Relaxed structures: MgHgZn3S5

One point defect at a time was put into MgHgZn3S5: S vacancy (next to 4 Zn); S vacancy (next to 3 Hg and 1 Zn); Hg-on-Zn antisite (site 1 of 3). The perfect cell has 30 atoms. Its lattice was held, and the atoms relaxed.

A neutral S vacancy (next to 4 Zn) in MgHgZn3S5 (Cm), 30-atom cell, relaxed in PBEsol (VASP):
29
Lattice="-5.836 -3.3694 0 0 -6.7388 0 1.9453 1.1231 16.0489" pbc="T T T"
Mg -3.853 -6.717 0.079
Mg -5.782 -10.037 0.152
Mg -1.856 -3.358 0.152
S -3.78 -6.675 2.53
S 0.14 -6.566 2.629
S -1.725 -3.335 2.629
Zn -1.813 -7.77 3.223
Zn -3.744 -4.424 3.223
Zn 0.242 -4.353 3.768
S -3.973 -4.451 5.54
S -1.951 -1.215 5.54
Zn -4.177 -8.728 6.014
Zn 0.08 -2.623 6.014
Zn -2.435 -5.899 6.441
S -4.026 -8.955 8.388
S -0.041 -2.379 8.388
S -2.037 -5.668 8.638
Hg -2.068 -3.309 9.555
Hg -0.009 -0.137 9.555
Hg -4.038 -6.824 9.755
S -1.956 -3.363 12.108
S 0 -0.012 12.108
S -3.89 -6.739 12.222
Zn -3.894 -4.457 12.923
Zn -0.02 -4.504 12.899
Zn -1.916 -1.144 12.923
S 0.043 -4.468 15.234
S -3.847 -4.428 15.255
S -1.867 -1.118 15.255

A neutral S vacancy (next to 3 Hg and 1 Zn) in MgHgZn3S5 (Cm), 30-atom cell, relaxed in PBEsol (VASP):
29
Lattice="-5.836 -3.3694 0 0 -6.7388 0 1.9453 1.1231 16.0489" pbc="T T T"
Mg -3.894 -6.74 0.037
Mg -1.948 -3.371 0.02
Mg -0.003 -0.003 0.037
S -3.892 -6.733 2.547
S -1.933 -3.362 2.537
S 0.005 -0.004 2.547
Zn -1.955 -7.852 3.281
Zn -3.868 -4.48 3.279
Zn 0.004 -4.506 3.281
S -1.958 -7.851 5.653
S -3.869 -4.48 5.651
S 0.004 -4.509 5.653
Zn 0.005 -2.243 6.008
Zn -1.941 -5.613 6.495
Zn -3.886 -2.244 6.495
S -3.891 -8.983 8.781
S -1.944 -5.617 8.781
Hg -4.374 -6.461 9.499
Hg -1.469 -3.095 9.506
Hg -0.001 -0.558 9.499
S -3.907 -6.735 12.117
S -1.938 -3.365 12.12
S -0.005 -0.016 12.117
Zn -3.899 -4.497 12.842
Zn -0.005 -4.495 12.843
Zn -1.95 -1.126 12.843
S -1.955 -7.86 15.216
S -3.888 -4.491 15.214
S -0.003 -4.502 15.216

A neutral Hg-on-Zn antisite (site 1 of 3) in MgHgZn3S5 (Cm), 30-atom cell, relaxed in PBEsol (VASP):
30
Lattice="-5.836 -3.3694 0 0 -6.7388 0 1.9453 1.1231 16.0489" pbc="T T T"
Mg -3.874 -6.729 0.012
Mg -1.965 -3.358 0.013
Mg 0 -0.023 0.013
S -3.738 -6.651 2.434
S -2.091 -3.281 2.435
S 0.004 -0.171 2.435
Hg 0.004 -4.49 3.183
Zn -1.942 -7.859 3.267
Zn -3.886 -4.491 3.267
S -1.946 -7.861 5.576
S -3.89 -4.494 5.576
S 0.002 -4.492 5.706
Zn -1.959 -5.623 6.312
Zn -3.875 -2.258 6.311
Zn -0.002 -2.227 6.311
S -1.956 -5.622 8.611
S -3.877 -2.261 8.61
S -0.006 -2.227 8.61
Hg -3.907 -6.749 9.683
Hg -0.001 -6.722 9.709
Hg -1.931 -3.379 9.709
S -3.895 -6.741 12.182
S -0.001 -6.737 12.203
S -1.945 -3.371 12.203
Zn -1.954 -7.859 12.895
Zn -3.893 -4.501 12.895
Zn 0.004 -4.49 12.904
S -1.963 -7.853 15.207
S -3.892 -4.512 15.207
S 0.015 -4.484 15.214
